Relaxed structures: RbCdCl2Br

A uniaxial stress strained RbCdCl2Br along [001]. Positive strain is tensile. The atoms and the rest of the lattice relaxed, so that the only stress is the imposed one.

RbCdCl2Br (P4/mmm), unstable to distortion according to a learned potential, relaxed in PBEsol (GPAW):
{"group": "P4/mmm", "cell": {"a": 5.165, "c": 5.453}, "sites": [["Br", "1c", 0.5, 0.5, 0], ["Cd", "1d", 0.5, 0.5, 0.5], ["Cl", "2e", 0, 0.5, 0.5], ["Rb", "1a", 0, 0, 0]]}

RbCdCl2Br (P4/mmm), unstable to distortion according to a learned potential, relaxed in r2SCAN+D3(BJ) (GPAW):
{"group": "P4/mmm", "cell": {"a": 5.181, "c": 5.472}, "sites": [["Br", "1c", 0.5, 0.5, 0], ["Cd", "1d", 0.5, 0.5, 0.5], ["Cl", "2e", 0, 0.5, 0.5], ["Rb", "1a", 0, 0, 0]]}

RbCdCl2Br (P4/mmm), unstable to distortion according to a learned potential, relaxed in r2SCAN0 (VASP):
{"group": "P4/mmm", "cell": {"a": 5.204, "c": 5.496}, "sites": [["Br", "1c", 0.5, 0.5, 0], ["Cd", "1d", 0.5, 0.5, 0.5], ["Cl", "2e", 0, 0.5, 0.5], ["Rb", "1a", 0, 0, 0]]}

RbCdCl2Br (P4/mmm), -1% uniaxial strain along [001], relaxed in HSE06 (VASP):
{"group": "P4/mmm", "cell": {"a": 5.257, "c": 5.49}, "sites": [["Br", "1c", 0.5, 0.5, 0], ["Cd", "1d", 0.5, 0.5, 0.5], ["Cl", "2e", 0, 0.5, 0.5], ["Rb", "1a", 0, 0, 0]]}

RbCdCl2Br (P4/mmm), -1% uniaxial strain along [001], relaxed in PBEsol (GPAW):
{"group": "P4/mmm", "cell": {"a": 5.176, "c": 5.398}, "sites": [["Br", "1c", 0.5, 0.5, 0], ["Cd", "1d", 0.5, 0.5, 0.5], ["Cl", "2e", 0, 0.5, 0.5], ["Rb", "1a", 0, 0, 0]]}

RbCdCl2Br (P4/mmm), -1% uniaxial strain along [001], relaxed in r2SCAN (VASP):
{"group": "P4/mmm", "cell": {"a": 5.232, "c": 5.455}, "sites": [["Br", "1c", 0.5, 0.5, 0], ["Cd", "1d", 0.5, 0.5, 0.5], ["Cl", "2e", 0, 0.5, 0.5], ["Rb", "1a", 0, 0, 0]]}

RbCdCl2Br (P4/mmm), -1% uniaxial strain along [001], relaxed in r2SCAN+D3(BJ) (GPAW):
{"group": "P4/mmm", "cell": {"a": 5.192, "c": 5.417}, "sites": [["Br", "1c", 0.5, 0.5, 0], ["Cd", "1d", 0.5, 0.5, 0.5], ["Cl", "2e", 0, 0.5, 0.5], ["Rb", "1a", 0, 0, 0]]}

RbCdCl2Br (P4/mmm), -1% uniaxial strain along [001], relaxed in r2SCAN0 (VASP):
{"group": "P4/mmm", "cell": {"a": 5.216, "c": 5.441}, "sites": [["Br", "1c", 0.5, 0.5, 0], ["Cd", "1d", 0.5, 0.5, 0.5], ["Cl", "2e", 0, 0.5, 0.5], ["Rb", "1a", 0, 0, 0]]}

RbCdCl2Br (P4/mmm), +1% uniaxial strain along [001], relaxed in HSE06 (VASP):
{"group": "P4/mmm", "cell": {"a": 5.233, "c": 5.601}, "sites": [["Br", "1c", 0.5, 0.5, 0], ["Cd", "1d", 0.5, 0.5, 0.5], ["Cl", "2e", 0, 0.5, 0.5], ["Rb", "1a", 0, 0, 0]]}

RbCdCl2Br (P4/mmm), +1% uniaxial strain along [001], relaxed in PBEsol (GPAW):
{"group": "P4/mmm", "cell": {"a": 5.154, "c": 5.507}, "sites": [["Br", "1c", 0.5, 0.5, 0], ["Cd", "1d", 0.5, 0.5, 0.5], ["Cl", "2e", 0, 0.5, 0.5], ["Rb", "1a", 0, 0, 0]]}

RbCdCl2Br (P4/mmm), +1% uniaxial strain along [001], relaxed in r2SCAN (VASP):
{"group": "P4/mmm", "cell": {"a": 5.209, "c": 5.565}, "sites": [["Br", "1c", 0.5, 0.5, 0], ["Cd", "1d", 0.5, 0.5, 0.5], ["Cl", "2e", 0, 0.5, 0.5], ["Rb", "1a", 0, 0, 0]]}

RbCdCl2Br (P4/mmm), +1% uniaxial strain along [001], relaxed in r2SCAN+D3(BJ) (GPAW):
{"group": "P4/mmm", "cell": {"a": 5.17, "c": 5.526}, "sites": [["Br", "1c", 0.5, 0.5, 0], ["Cd", "1d", 0.5, 0.5, 0.5], ["Cl", "2e", 0, 0.5, 0.5], ["Rb", "1a", 0, 0, 0]]}

RbCdCl2Br (P4/mmm), +1% uniaxial strain along [001], relaxed in r2SCAN0 (VASP):
{"group": "P4/mmm", "cell": {"a": 5.193, "c": 5.551}, "sites": [["Br", "1c", 0.5, 0.5, 0], ["Cd", "1d", 0.5, 0.5, 0.5], ["Cl", "2e", 0, 0.5, 0.5], ["Rb", "1a", 0, 0, 0]]}

RbCdCl2Br (P4/mmm), +2% uniaxial strain along [001], relaxed in HSE06 (VASP):
{"group": "P4/mmm", "cell": {"a": 5.221, "c": 5.656}, "sites": [["Br", "1c", 0.5, 0.5, 0], ["Cd", "1d", 0.5, 0.5, 0.5], ["Cl", "2e", 0, 0.5, 0.5], ["Rb", "1a", 0, 0, 0]]}

RbCdCl2Br (P4/mmm), +2% uniaxial strain along [001], relaxed in PBEsol (GPAW):
{"group": "P4/mmm", "cell": {"a": 5.143, "c": 5.562}, "sites": [["Br", "1c", 0.5, 0.5, 0], ["Cd", "1d", 0.5, 0.5, 0.5], ["Cl", "2e", 0, 0.5, 0.5], ["Rb", "1a", 0, 0, 0]]}

RbCdCl2Br (P4/mmm), +2% uniaxial strain along [001], relaxed in r2SCAN (VASP):
{"group": "P4/mmm", "cell": {"a": 5.198, "c": 5.62}, "sites": [["Br", "1c", 0.5, 0.5, 0], ["Cd", "1d", 0.5, 0.5, 0.5], ["Cl", "2e", 0, 0.5, 0.5], ["Rb", "1a", 0, 0, 0]]}

RbCdCl2Br (P4/mmm), +2% uniaxial strain along [001], relaxed in r2SCAN+D3(BJ) (GPAW):
{"group": "P4/mmm", "cell": {"a": 5.16, "c": 5.581}, "sites": [["Br", "1c", 0.5, 0.5, 0], ["Cd", "1d", 0.5, 0.5, 0.5], ["Cl", "2e", 0, 0.5, 0.5], ["Rb", "1a", 0, 0, 0]]}

RbCdCl2Br (P4/mmm), +2% uniaxial strain along [001], relaxed in r2SCAN0 (VASP):
{"group": "P4/mmm", "cell": {"a": 5.182, "c": 5.606}, "sites": [["Br", "1c", 0.5, 0.5, 0], ["Cd", "1d", 0.5, 0.5, 0.5], ["Cl", "2e", 0, 0.5, 0.5], ["Rb", "1a", 0, 0, 0]]}

RbCdCl2Br (P4/mmm), +2% uniaxial strain along [001], other dimensions held, relaxed in HSE06 (VASP):
{"group": "P4/mmm", "cell": {"a": 5.244, "c": 5.656}, "sites": [["Br", "1c", 0.5, 0.5, 0], ["Cd", "1d", 0.5, 0.5, 0.5], ["Cl", "2e", 0, 0.5, 0.5], ["Rb", "1a", 0, 0, 0]]}

RbCdCl2Br (P4/mmm), +2% uniaxial strain along [001], other dimensions held, relaxed in PBEsol (GPAW):
{"group": "P4/mmm", "cell": {"a": 5.165, "c": 5.562}, "sites": [["Br", "1c", 0.5, 0.5, 0], ["Cd", "1d", 0.5, 0.5, 0.5], ["Cl", "2e", 0, 0.5, 0.5], ["Rb", "1a", 0, 0, 0]]}

RbCdCl2Br (P4/mmm), +2% uniaxial strain along [001], other dimensions held, relaxed in r2SCAN (VASP):
{"group": "P4/mmm", "cell": {"a": 5.22, "c": 5.62}, "sites": [["Br", "1c", 0.5, 0.5, 0], ["Cd", "1d", 0.5, 0.5, 0.5], ["Cl", "2e", 0, 0.5, 0.5], ["Rb", "1a", 0, 0, 0]]}

RbCdCl2Br (P4/mmm), +2% uniaxial strain along [001], other dimensions held, relaxed in r2SCAN+D3(BJ) (GPAW):
{"group": "P4/mmm", "cell": {"a": 5.181, "c": 5.581}, "sites": [["Br", "1c", 0.5, 0.5, 0], ["Cd", "1d", 0.5, 0.5, 0.5], ["Cl", "2e", 0, 0.5, 0.5], ["Rb", "1a", 0, 0, 0]]}

RbCdCl2Br (P4/mmm), +2% uniaxial strain along [001], other dimensions held, relaxed in r2SCAN0 (VASP):
{"group": "P4/mmm", "cell": {"a": 5.204, "c": 5.606}, "sites": [["Br", "1c", 0.5, 0.5, 0], ["Cd", "1d", 0.5, 0.5, 0.5], ["Cl", "2e", 0, 0.5, 0.5], ["Rb", "1a", 0, 0, 0]]}
